Relaxed structures: Cu2TlBSe4

In Cu2TlBSe4, every Tl atom was replaced by Al, Ga or In. Each began in the structure of Cu2TlBSe4, and the atoms and the lattice relaxed within its symmetry.

Cu2TlBSe4 (I-4), relaxed in WC (GPAW):
{"group": "I-4", "cell": {"a": 5.488, "c": 10.991}, "sites": [["B", "2b", 0, 0, 0.5], ["Cu", "2a", 0, 0, 0], ["Cu", "2c", 0, 0.5, 0.25], ["Se", "8g", 0.1995, 0.2465, 0.3955], ["Tl", "2d", 0, 0.5, 0.75]]}

Cu2TlBSe4 (I-4), relaxed in SG4 (VASP):
{"group": "I-4", "cell": {"a": 5.473, "c": 10.973}, "sites": [["B", "2b", 0, 0, 0.5], ["Cu", "2a", 0, 0, 0], ["Cu", "2c", 0, 0.5, 0.25], ["Se", "8g", 0.1987, 0.2472, 0.3959], ["Tl", "2d", 0, 0.5, 0.75]]}

Cu2TlBSe4 (I-4), relaxed in r2SCAN+SOC (our DFT code):
{"group": "I-4", "cell": {"a": 5.533, "c": 10.983}, "sites": [["B", "2b", 0, 0, 0.5], ["Cu", "2a", 0, 0, 0], ["Cu", "2c", 0, 0.5, 0.25], ["Se", "8g", 0.2, 0.2442, 0.3949], ["Tl", "2d", 0, 0.5, 0.75]]}

Cu2AlBSe4 (I-4), relaxed in WC (GPAW):
{"group": "I-4", "cell": {"a": 5.39, "c": 10.45}, "sites": [["Al", "2d", 0, 0.5, 0.75], ["B", "2b", 0, 0, 0.5], ["Cu", "2a", 0, 0, 0], ["Cu", "2c", 0, 0.5, 0.25], ["Se", "8g", 0.2209, 0.2268, 0.3862]]}

Cu2AlBSe4 (I-4), relaxed in r2SCAN+SOC (our DFT code):
{"group": "I-4", "cell": {"a": 5.424, "c": 10.444}, "sites": [["Al", "2d", 0, 0.5, 0.75], ["B", "2b", 0, 0, 0.5], ["Cu", "2a", 0, 0, 0], ["Cu", "2c", 0, 0.5, 0.25], ["Se", "8g", 0.222, 0.2246, 0.3854]]}

Cu2GaBSe4 (I-4), relaxed in WC (GPAW):
{"group": "I-4", "cell": {"a": 5.404, "c": 10.471}, "sites": [["B", "2b", 0, 0, 0.5], ["Cu", "2a", 0, 0, 0], ["Cu", "2c", 0, 0.5, 0.25], ["Ga", "2d", 0, 0.5, 0.75], ["Se", "8g", 0.2187, 0.23, 0.3874]]}

Cu2GaBSe4 (I-4), relaxed in r2SCAN+SOC (our DFT code):
{"group": "I-4", "cell": {"a": 5.433, "c": 10.456}, "sites": [["B", "2b", 0, 0, 0.5], ["Cu", "2a", 0, 0, 0], ["Cu", "2c", 0, 0.5, 0.25], ["Ga", "2d", 0, 0.5, 0.75], ["Se", "8g", 0.2204, 0.2273, 0.3864]]}

Cu2InBSe4 (I-4), relaxed in WC (GPAW):
{"group": "I-4", "cell": {"a": 5.471, "c": 10.818}, "sites": [["B", "2b", 0, 0, 0.5], ["Cu", "2a", 0, 0, 0], ["Cu", "2c", 0, 0.5, 0.25], ["In", "2d", 0, 0.5, 0.75], ["Se", "8g", 0.2058, 0.2406, 0.3927]]}

Cu2InBSe4 (I-4), relaxed in SG4 (VASP):
{"group": "I-4", "cell": {"a": 5.456, "c": 10.797}, "sites": [["B", "2b", 0, 0, 0.5], ["Cu", "2a", 0, 0, 0], ["Cu", "2c", 0, 0.5, 0.25], ["In", "2d", 0, 0.5, 0.75], ["Se", "8g", 0.205, 0.2413, 0.393]]}

Cu2InBSe4 (I-4), relaxed in r2SCAN+SOC (our DFT code):
{"group": "I-4", "cell": {"a": 5.512, "c": 10.836}, "sites": [["B", "2b", 0, 0, 0.5], ["Cu", "2a", 0, 0, 0], ["Cu", "2c", 0, 0.5, 0.25], ["In", "2d", 0, 0.5, 0.75], ["Se", "8g", 0.206, 0.2386, 0.3922]]}
